Relaxed structures: Rh3Cu

One point defect at a time was put into Rh3Cu: Rh-on-Cu antisite; Rh vacancy (next to 12 Rh); Rh vacancy (next to 3 Cu and 9 Rh). The perfect cell has 36 atoms. Its lattice was held, and the atoms relaxed.

A neutral Rh-on-Cu antisite in Rh3Cu (P-6m2), 36-atom cell, relaxed in r2SCAN:
{"group": "P-6m2", "cell": {"a": 8.025, "c": 8.609}, "sites": [["Cu", "1d", "1/3", "2/3", 0.5], ["Cu", "1f", "2/3", "1/3", 0.5], ["Cu", "6m", 0.3364, 0.001, 0.5], ["Rh", "1a", 0, 0, 0], ["Rh", "1b", 0, 0, 0.5], ["Rh", "1c", "1/3", "2/3", 0], ["Rh", "1e", "2/3", "1/3", 0], ["Rh", "6l", 0.333, 0.0005, 0], ["Rh", "6n", 0.1113, 0.5556, 0.2532], ["Rh", "6n", 0.1119, 0.2238, 0.2537], ["Rh", "6n", 0.4452, 0.2226, 0.2536]]}

A neutral Rh-on-Cu antisite in Rh3Cu (P-6m2), 36-atom cell, relaxed in PBEsol:
{"group": "P-6m2", "cell": {"a": 7.984, "c": 8.569}, "sites": [["Cu", "1d", "1/3", "2/3", 0.5], ["Cu", "1f", "2/3", "1/3", 0.5], ["Cu", "6m", 0.3359, 0.0008, 0.5], ["Rh", "1a", 0, 0, 0], ["Rh", "1b", 0, 0, 0.5], ["Rh", "1c", "1/3", "2/3", 0], ["Rh", "1e", "2/3", "1/3", 0], ["Rh", "6l", 0.3331, 0.0005, 0], ["Rh", "6n", 0.1112, 0.5556, 0.2529], ["Rh", "6n", 0.1118, 0.2237, 0.2533], ["Rh", "6n", 0.4452, 0.2226, 0.2534]]}

A neutral Rh vacancy (next to 12 Rh) in Rh3Cu (P-6m2), 36-atom cell, relaxed in r2SCAN:
{"group": "P-6m2", "cell": {"a": 8.025, "c": 8.609}, "sites": [["Cu", "1b", 0, 0, 0.5], ["Cu", "1d", "1/3", "2/3", 0.5], ["Cu", "1f", "2/3", "1/3", 0.5], ["Cu", "6m", 0.0023, 0.333, 0.5], ["Rh", "1c", "1/3", "2/3", 0], ["Rh", "1e", "2/3", "1/3", 0], ["Rh", "6l", 0.3285, 0.0013, 0], ["Rh", "6n", 0.1076, 0.2153, 0.2475], ["Rh", "6n", 0.1126, 0.5563, 0.2516], ["Rh", "6n", 0.4431, 0.2216, 0.253]]}

A neutral Rh vacancy (next to 12 Rh) in Rh3Cu (P-6m2), 36-atom cell, relaxed in PBEsol:
{"group": "P-6m2", "cell": {"a": 7.984, "c": 8.569}, "sites": [["Cu", "1b", 0, 0, 0.5], ["Cu", "1d", "1/3", "2/3", 0.5], ["Cu", "1f", "2/3", "1/3", 0.5], ["Cu", "6m", 0.0022, 0.3325, 0.5], ["Rh", "1c", "1/3", "2/3", 0], ["Rh", "1e", "2/3", "1/3", 0], ["Rh", "6l", 0.3297, 0.0011, 0], ["Rh", "6n", 0.1079, 0.2157, 0.2472], ["Rh", "6n", 0.1122, 0.5561, 0.2518], ["Rh", "6n", 0.4429, 0.2215, 0.2526]]}

A neutral Rh vacancy (next to 3 Cu and 9 Rh) in Rh3Cu (P-6m2), 36-atom cell, relaxed in r2SCAN:
{"group": "P3m1", "cell": {"a": 8.025, "c": 8.609}, "sites": [["Cu", "3d", 0.2201, 0.1101, 0.4957], ["Cu", "3d", 0.2202, 0.4404, 0.5001], ["Cu", "3d", 0.5551, 0.1103, 0.4992], ["Rh", "1a", 0, 0, 0.7453], ["Rh", "1b", "1/3", "2/3", 0.2564], ["Rh", "1b", "1/3", "2/3", 0.7464], ["Rh", "1c", "2/3", "1/3", 0.2522], ["Rh", "1c", "2/3", "1/3", 0.7457], ["Rh", "3d", 0.2158, 0.1079, 0.0049], ["Rh", "3d", 0.2221, 0.4441, 0.0021], ["Rh", "3d", 0.5559, 0.1119, 0.9992], ["Rh", "6e", 0.0002, 0.3302, 0.2527], ["Rh", "6e", 0.3329, 0.0003, 0.7468]]}

A neutral Rh vacancy (next to 3 Cu and 9 Rh) in Rh3Cu (P-6m2), 36-atom cell, relaxed in PBEsol:
{"group": "P3m1", "cell": {"a": 7.984, "c": 8.569}, "sites": [["Cu", "3d", 0.2196, 0.1098, 0.4957], ["Cu", "3d", 0.2204, 0.4408, 0.5001], ["Cu", "3d", 0.5552, 0.1105, 0.4992], ["Rh", "1a", 0, 0, 0.7463], ["Rh", "1b", "1/3", "2/3", 0.2558], ["Rh", "1b", "1/3", "2/3", 0.7467], ["Rh", "1c", "2/3", "1/3", 0.2521], ["Rh", "1c", "2/3", "1/3", 0.746], ["Rh", "3d", 0.2166, 0.1083, 0.0044], ["Rh", "3d", 0.222, 0.4439, 0.0019], ["Rh", "3d", 0.5558, 0.1117, 0.9993], ["Rh", "6e", 0.0002, 0.3306, 0.2526], ["Rh", "6e", 0.333, 0.0003, 0.7471]]}
